Relaxed structures: ZnGeAs2

In ZnGeAs2, every Ge atom was replaced by Si or Sn. Each began in the structure of ZnGeAs2, and the atoms and the lattice relaxed within its symmetry.

ZnSnAs2 (I-42d), held on the lattice of ZnGeAs2, relaxed in PBEsol (VASP):
{"group": "I-42d", "cell": {"a": 5.663, "c": 11.195}, "sites": [["As", "8d", 0.2215, 0.75, 0.125], ["Sn", "4b", 0, 0, 0.5], ["Zn", "4a", 0, 0, 0]]}
